Relaxed structures: BiFeO3

Hydrostatic pressure was applied to BiFeO3. The atoms and the lattice relaxed at each pressure.

BiFeO3 (P4mm), spin-polarized, unstable to distortion according to a learned potential, relaxed in LDA (CP2K):
{"group": "P4mm", "cell": {"a": 3.671, "c": 4.661}, "sites": [["Bi", "1a", 0, 0, 0.0341], ["Fe", "1b", 0.5, 0.5, 0.4711], ["O", "1b", 0.5, 0.5, 0.8635], ["O", "2c", 0, 0.5, 0.3367]]}

BiFeO3 (P4mm), at 1 GPa, spin-polarized, relaxed in rev-vdW-DF2 (VASP):
{"group": "P4mm", "cell": {"a": 3.708, "c": 4.711}, "sites": [["Bi", "1b", 0.5, 0.5, 0.9644], ["Fe", "1a", 0, 0, 0.5287], ["O", "1a", 0, 0, 0.1349], ["O", "2c", 0, 0.5, 0.665]]}

BiFeO3 (P4mm), at 1 GPa, spin-polarized, relaxed in LDA (CP2K):
{"group": "P4mm", "cell": {"a": 3.667, "c": 4.622}, "sites": [["Bi", "1b", 0.5, 0.5, 0.9685], ["Fe", "1a", 0, 0, 0.53], ["O", "1a", 0, 0, 0.1341], ["O", "2c", 0, 0.5, 0.6627]]}

BiFeO3 (P4mm), at 2 GPa, spin-polarized, relaxed in rev-vdW-DF2 (VASP):
{"group": "P4mm", "cell": {"a": 3.703, "c": 4.67}, "sites": [["Bi", "1b", 0.5, 0.5, 0.0328], ["Fe", "1a", 0, 0, 0.4701], ["O", "1a", 0, 0, 0.8676], ["O", "2c", 0, 0.5, 0.3357]]}

BiFeO3 (P4mm), at 2 GPa, spin-polarized, relaxed in LDA (CP2K):
{"group": "P4mm", "cell": {"a": 3.664, "c": 4.581}, "sites": [["Bi", "1b", 0.5, 0.5, 0.0288], ["Fe", "1a", 0, 0, 0.4688], ["O", "1a", 0, 0, 0.8685], ["O", "2c", 0, 0.5, 0.3379]]}

BiFeO3 (P4mm), at 3 GPa, spin-polarized, relaxed in rev-vdW-DF2 (VASP):
{"group": "P4mm", "cell": {"a": 3.699, "c": 4.629}, "sites": [["Bi", "1b", 0.5, 0.5, 0.9699], ["Fe", "1a", 0, 0, 0.5311], ["O", "1a", 0, 0, 0.1299], ["O", "2c", 0, 0.5, 0.6635]]}

BiFeO3 (P4mm), at 3 GPa, spin-polarized, relaxed in LDA (CP2K):
{"group": "P4mm", "cell": {"a": 3.662, "c": 4.54}, "sites": [["Bi", "1a", 0, 0, 0.0262], ["Fe", "1b", 0.5, 0.5, 0.4675], ["O", "1b", 0.5, 0.5, 0.871], ["O", "2c", 0, 0.5, 0.3387]]}
